Relaxed structures: Ti3SiO4

In Ti3SiO4, every Ti atom was replaced by Zr, Mo or Hf. Each began in the structure of Ti3SiO4, and the atoms and the lattice relaxed within its symmetry.

Ti3SiO4 (Imm2), unstable to distortion according to a learned potential, relaxed in PBE (SIESTA):
{"group": "Imm2", "cell": {"a": 2.77, "b": 12.099, "c": 5.103}, "sites": [["O", "4d", 0, 0.1382, 0.96], ["O", "4d", 0, 0.347, 0.9602], ["Si", "2a", 0, 0, 0.455], ["Ti", "2b", 0, 0.5, 0.4536], ["Ti", "4d", 0, 0.2539, 0.2921]]}

Zr3SiO4 (Imm2), unstable to distortion according to a learned potential, relaxed in PBE (SIESTA):
{"group": "Imm2", "cell": {"a": 3.004, "b": 12.751, "c": 5.446}, "sites": [["O", "4d", 0, 0.1375, 0.9544], ["O", "4d", 0, 0.3491, 0.9617], ["Si", "2a", 0, 0, 0.4592], ["Zr", "2b", 0, 0.5, 0.4586], ["Zr", "4d", 0, 0.2512, 0.2917]]}

Hf3SiO4 (Imm2), unstable to distortion according to a learned potential, relaxed in PBE (SIESTA):
{"group": "Imm2", "cell": {"a": 2.962, "b": 12.955, "c": 5.355}, "sites": [["Hf", "2b", 0, 0.5, 0.4566], ["Hf", "4d", 0, 0.252, 0.2937], ["O", "4d", 0, 0.1362, 0.9549], ["O", "4d", 0, 0.3454, 0.96], ["Si", "2a", 0, 0, 0.4596]]}

Mo3SiO4 (Imm2), held on the lattice of Ti3SiO4, relaxed in PBEsol (VASP):
{"group": "Imm2", "cell": {"a": 2.736, "b": 11.826, "c": 5.031}, "sites": [["Mo", "2b", 0, 0.5, 0.4593], ["Mo", "4d", 0, 0.2693, 0.2679], ["O", "4d", 0, 0.135, 0.0006], ["O", "4d", 0, 0.3432, 0.9058], ["Si", "2a", 0, 0, 0.5255]]}

Mo3SiO4 (Imm2), held on the lattice of Ti3SiO4, relaxed in PBE (SIESTA):
{"group": "Imm2", "cell": {"a": 2.77, "b": 12.099, "c": 5.103}, "sites": [["Mo", "2b", 0, 0.5, 0.4526], ["Mo", "4d", 0, 0.2667, 0.2696], ["O", "4d", 0, 0.1346, 0.9974], ["O", "4d", 0, 0.3429, 0.9122], ["Si", "2a", 0, 0, 0.5223]]}
